Relaxed structures: TiRuIrSn

In TiRuIrSn, every Ir atom was replaced by Cu, Zn or Au. Each began in the structure of TiRuIrSn, and the atoms and the lattice relaxed within its symmetry.

TiRuIrSn (I-4m2), relaxed in PBEsol (our DFT code):
{"group": "I-4m2", "cell": {"a": 4.198, "c": 6.97}, "sites": [["Ir", "2c", 0, 0.5, 0.25], ["Ru", "2d", 0, 0.5, 0.75], ["Sn", "2b", 0, 0, 0.5], ["Ti", "2a", 0, 0, 0]]}

TiRuIrSn (I-4m2), relaxed in LDA (GPAW):
{"group": "I-4m2", "cell": {"a": 4.16, "c": 6.928}, "sites": [["Ir", "2c", 0, 0.5, 0.25], ["Ru", "2d", 0, 0.5, 0.75], ["Sn", "2b", 0, 0, 0.5], ["Ti", "2a", 0, 0, 0]]}

TiRuIrSn (I-4m2), relaxed in OFR2 (VASP):
{"group": "I-4m2", "cell": {"a": 4.21, "c": 6.965}, "sites": [["Ir", "2c", 0, 0.5, 0.25], ["Ru", "2d", 0, 0.5, 0.75], ["Sn", "2b", 0, 0, 0.5], ["Ti", "2a", 0, 0, 0]]}

TiRuIrSn (I-4m2), relaxed in LAK (VASP):
{"group": "I-4m2", "cell": {"a": 4.287, "c": 6.995}, "sites": [["Ir", "2c", 0, 0.5, 0.25], ["Ru", "2d", 0, 0.5, 0.75], ["Sn", "2b", 0, 0, 0.5], ["Ti", "2a", 0, 0, 0]]}

TiRuCuSn (I-4m2), relaxed in LDA (GPAW):
{"group": "I-4m2", "cell": {"a": 4.12, "c": 6.899}, "sites": [["Cu", "2c", 0, 0.5, 0.25], ["Ru", "2d", 0, 0.5, 0.75], ["Sn", "2b", 0, 0, 0.5], ["Ti", "2a", 0, 0, 0]]}

TiRuCuSn (I-4m2), relaxed in OFR2 (VASP):
{"group": "I-4m2", "cell": {"a": 4.195, "c": 6.887}, "sites": [["Cu", "2c", 0, 0.5, 0.25], ["Ru", "2d", 0, 0.5, 0.75], ["Sn", "2b", 0, 0, 0.5], ["Ti", "2a", 0, 0, 0]]}

TiRuZnSn (I-4m2), unstable to distortion according to a learned potential, relaxed in LDA (GPAW):
{"group": "I-4m2", "cell": {"a": 4.15, "c": 7.022}, "sites": [["Ru", "2d", 0, 0.5, 0.75], ["Sn", "2b", 0, 0, 0.5], ["Ti", "2a", 0, 0, 0], ["Zn", "2c", 0, 0.5, 0.25]]}

TiRuZnSn (I-4m2), unstable to distortion according to a learned potential, relaxed in OFR2 (VASP):
{"group": "I-4m2", "cell": {"a": 4.207, "c": 7.083}, "sites": [["Ru", "2d", 0, 0.5, 0.75], ["Sn", "2b", 0, 0, 0.5], ["Ti", "2a", 0, 0, 0], ["Zn", "2c", 0, 0.5, 0.25]]}

TiRuZnSn (I-4m2), unstable to distortion according to a learned potential, relaxed in LAK (VASP):
{"group": "I-4m2", "cell": {"a": 4.317, "c": 7.069}, "sites": [["Ru", "2d", 0, 0.5, 0.75], ["Sn", "2b", 0, 0, 0.5], ["Ti", "2a", 0, 0, 0], ["Zn", "2c", 0, 0.5, 0.25]]}

TiRuAuSn (I-4m2), relaxed in LDA (GPAW):
{"group": "I-4m2", "cell": {"a": 4.028, "c": 7.831}, "sites": [["Au", "2c", 0, 0.5, 0.25], ["Ru", "2d", 0, 0.5, 0.75], ["Sn", "2b", 0, 0, 0.5], ["Ti", "2a", 0, 0, 0]]}

TiRuAuSn (I-4m2), relaxed in OFR2 (VASP):
{"group": "I-4m2", "cell": {"a": 4.069, "c": 7.898}, "sites": [["Au", "2c", 0, 0.5, 0.25], ["Ru", "2d", 0, 0.5, 0.75], ["Sn", "2b", 0, 0, 0.5], ["Ti", "2a", 0, 0, 0]]}

TiRuAuSn (I-4m2), relaxed in LAK (VASP):
{"group": "I-4m2", "cell": {"a": 4.156, "c": 8.012}, "sites": [["Au", "2c", 0, 0.5, 0.25], ["Ru", "2d", 0, 0.5, 0.75], ["Sn", "2b", 0, 0, 0.5], ["Ti", "2a", 0, 0, 0]]}

TiRuCuSn (I-4m2), held on the lattice of TiRuIrSn, relaxed in PBEsol (our DFT code):
{"group": "I-4m2", "cell": {"a": 4.198, "c": 6.97}, "sites": [["Cu", "2c", 0, 0.5, 0.25], ["Ru", "2d", 0, 0.5, 0.75], ["Sn", "2b", 0, 0, 0.5], ["Ti", "2a", 0, 0, 0]]}

TiRuCuSn (I-4m2), held on the lattice of TiRuIrSn, relaxed in LDA (GPAW):
{"group": "I-4m2", "cell": {"a": 4.16, "c": 6.927}, "sites": [["Cu", "2c", 0, 0.5, 0.25], ["Ru", "2d", 0, 0.5, 0.75], ["Sn", "2b", 0, 0, 0.5], ["Ti", "2a", 0, 0, 0]]}

TiRuCuSn (I-4m2), held on the lattice of TiRuIrSn, relaxed in OFR2 (VASP):
{"group": "I-4m2", "cell": {"a": 4.21, "c": 6.966}, "sites": [["Cu", "2c", 0, 0.5, 0.25], ["Ru", "2d", 0, 0.5, 0.75], ["Sn", "2b", 0, 0, 0.5], ["Ti", "2a", 0, 0, 0]]}

TiRuCuSn (I-4m2), held on the lattice of TiRuIrSn, relaxed in LAK (VASP):
{"group": "I-4m2", "cell": {"a": 4.287, "c": 6.995}, "sites": [["Cu", "2c", 0, 0.5, 0.25], ["Ru", "2d", 0, 0.5, 0.75], ["Sn", "2b", 0, 0, 0.5], ["Ti", "2a", 0, 0, 0]]}
